Relaxed structures: Mo2S3Se

In a sheet of Mo2S3Se, a fraction x of the Se atoms was replaced by Te. Every composition used one cell of 12 atoms with 2 of these sites, and the atoms and the in-plane lattice relaxed.

A sheet of Mo4S6TeSe, relaxed in r2SCAN (VASP):
12
Lattice="11.1873 0 0 0 3.246 0 0 0 16.5166" pbc="T T F"
Te 3.727 0 6.283
S 6.618 1.623 6.705
S 9.325 0 6.784
S 0.845 1.623 6.81
Mo 5.655 0 8.208
Mo 2.773 1.623 8.239
Mo 11.145 0 8.345
Mo 8.395 1.623 8.312
S 3.768 0 9.698
S 6.502 1.623 9.788
S 9.282 0 9.869
Se 0.954 1.623 10.02

A sheet of Mo4S6TeSe, relaxed in PBEsol (VASP):
12
Lattice="11.0215 0 0 0 3.2005 0 0 0 16.5166" pbc="T T F"
Te 3.671 0 6.283
S 6.513 1.6 6.7
S 9.186 0 6.774
S 0.839 1.6 6.796
Mo 5.565 0 8.211
Mo 2.734 1.6 8.246
Mo 10.984 0 8.337
Mo 8.271 1.6 8.309
S 3.711 0 9.716
S 6.404 1.6 9.795
S 9.148 0 9.87
Se 0.94 1.6 10.023

A sheet of Mo2S3Te, relaxed in r2SCAN (VASP):
12
Lattice="11.2494 0 0 0 3.2737 0 0 0 16.5579" pbc="T T F"
Te 3.731 0 6.291
S 6.655 1.637 6.675
S 9.382 0 6.778
S 0.853 1.637 6.883
Mo 5.696 0 8.176
Mo 2.819 1.637 8.265
Mo 8.431 1.637 8.287
Mo 11.176 0 8.374
S 3.839 0 9.692
S 6.537 1.637 9.751
S 9.282 0 9.853
Te 0.971 1.637 10.282

A sheet of Mo2S3Te, relaxed in PBEsol (VASP):
12
Lattice="11.0749 0 0 0 3.2273 0 0 0 16.5579" pbc="T T F"
Te 3.672 0 6.292
S 6.545 1.614 6.674
S 9.235 0 6.769
S 0.847 1.614 6.861
Mo 5.601 0 8.184
Mo 2.774 1.614 8.271
Mo 8.302 1.614 8.287
Mo 11.011 0 8.36
S 3.774 0 9.713
S 6.433 1.614 9.761
S 9.146 0 9.856
Te 0.955 1.614 10.279
